Crystal record: H4PbPCl3 (R3)

H4PbPCl3 was built from H4SnNBr3 (R3) by replacing Br by Cl, then replacing Sn by Pb, then replacing N by P.

Method
We optimised the atoms and lattice with plane-wave PBEsol in VASP, keeping the symmetry. We then ran the hybrid HSE06 (VASP) on the result. For comparison we relaxed it with r2SCAN (GPAW).

Computing times, on virtual CPUs of a shared Intel Xeon server
Method | k-points | One run
PBEsol (VASP) | 5×5×5 | not given
r2SCAN (GPAW) | 5×5×5 | 2.3 min on 8 CPUs
SCAN+rVV10 (VASP) | 5×5×5 | not given
HSE06 (VASP) | 3×3×3 | not given
One run is the wall time to compute the 9-atom cell from scratch, at fixed geometry with those k-points, plus any analysis of its bands, orbitals and charges, which differs between methods.

A machine-learned potential finds that this structure, once disturbed, distorts and gains at least 19 meV per atom. Spin-orbit coupling is left out of the properties listed below, though the crystal holds Pb. The formation energy's elemental references include orthorhombic P.

Structure
The crystal is trigonal (R3). Its primitive cell in extended XYZ format, in Å:
9
Lattice="3.9106 2.2578 3.3759 -3.9106 2.2578 3.3759 0 -4.5155 3.3759" pbc="T T T"
H 0 0 1.154
H -2.553 -2.287 6.051
H 3.258 -1.068 6.051
H -0.704 3.355 6.051
P 0 0 9.865
Cl 2.049 1.058 6.233
Cl -1.941 1.246 6.233
Cl -0.109 -2.304 6.233
Pb 0 0 4.624

P has 4 H at 1.42 to 1.43 Å; Pb has 6 Cl at 2.81 to 2.83 Å.

Properties
Property | PBEsol | HSE06 | r2SCAN
Band gap (eV) | 1.90 | 2.68 | 2.48
Formation energy (eV/atom) | −0.552 | n/a | −0.642
Volume per atom (Å³) | 19.87 | n/a | 20.00
Harmonic-mean electron mass (m_e) | 0.340 | n/a | n/a
Harmonic-mean hole mass (m_e) | 0.21 | n/a | 0.27
Highest TO phonon at Γ (cm⁻¹) | 2400 | n/a | n/a

In PBEsol the gap is direct; the valence edge is mainly Cl p and Pb s; the conduction edge is mainly Pb p.

Stability
At 0 K, PBEsol finds it unstable, with imaginary vibration at the zone centre (down to 102i cm⁻¹).